Relaxed structures: TiMnSb

Films of TiMnSb with (11-20) faces were cut to different thicknesses. Each has the bulk's composition, and bare surfaces. Indices refer to the conventional cell of the ordered crystal (P63/mmc). The in-plane lattice was held at the bulk's, and all atoms relaxed.

TiMnSb (P63/mmc), spin-polarized, relaxed in PBEsol (Quantum ESPRESSO):
{"group": "P6_3/mmc", "cell": {"a": 4.481, "c": 5.496}, "sites": [["Mn", "2d", "1/3", "2/3", 0.75], ["Sb", "2c", "1/3", "2/3", 0.25], ["Ti", "2a", 0, 0, 0]]}

The (11-20) surface of TiMnSb (P63/mmc), 4.5 Å film, spin-polarized, relaxed in PBEsol (Quantum ESPRESSO) (doubtful):
12
Lattice="5.4967 0 0 0 7.7615 0 0 0 15.2444" pbc="T T F"
Sb 4.123 1.516 6.14
Sb 1.374 6.245 6.14
Mn 1.374 1.361 6.514
Mn 4.123 6.4 6.514
Ti 0 3.881 7.005
Ti 2.748 3.881 7.005
Ti 0 0 8.24
Ti 2.748 0 8.24
Mn 4.123 2.519 8.731
Mn 1.374 5.242 8.731
Sb 1.374 2.364 9.104
Sb 4.123 5.397 9.104

The (11-20) surface of TiMnSb (P63/mmc), 6.7 Å film, spin-polarized, relaxed in PBEsol (Quantum ESPRESSO) (doubtful):
18
Lattice="5.4967 0 0 0 7.7615 0 0 0 17.4889" pbc="T T F"
Sb 4.123 1.447 6.238
Sb 1.374 6.314 6.238
Mn 1.374 1.233 6.455
Mn 4.123 6.528 6.455
Ti 0 3.881 6.75
Ti 2.748 3.881 6.75
Ti 0 0 8.744
Ti 2.748 0 8.744
Sb 1.374 2.53 8.744
Mn 4.123 2.456 8.744
Sb 4.123 5.231 8.744
Mn 1.374 5.305 8.744
Ti 0 3.881 10.739
Ti 2.748 3.881 10.739
Mn 1.374 1.233 11.034
Mn 4.123 6.528 11.034
Sb 4.123 1.447 11.251
Sb 1.374 6.314 11.251

The (11-20) surface of TiMnSb (P63/mmc), 9.0 Å film, spin-polarized, relaxed in PBEsol (Quantum ESPRESSO) (doubtful):
24
Lattice="5.4967 0 0 0 7.7615 0 0 0 19.7333" pbc="T T F"
Sb 4.123 1.419 6.232
Sb 1.374 6.343 6.232
Mn 1.374 1.298 6.516
Mn 4.123 6.464 6.516
Ti 0 3.881 6.828
Ti 2.748 3.881 6.828
Ti 0 0 8.599
Ti 2.748 0 8.599
Mn 4.123 2.665 8.581
Mn 1.374 5.097 8.581
Sb 1.374 2.516 8.912
Sb 4.123 5.246 8.912
Sb 4.123 1.365 10.821
Sb 1.374 6.396 10.821
Ti 0 3.881 11.134
Ti 2.748 3.881 11.134
Mn 1.374 1.216 11.153
Mn 4.123 6.545 11.153
Ti 0 0 12.905
Ti 2.748 0 12.905
Mn 4.123 2.583 13.218
Mn 1.374 5.179 13.218
Sb 1.374 2.462 13.501
Sb 4.123 5.299 13.501
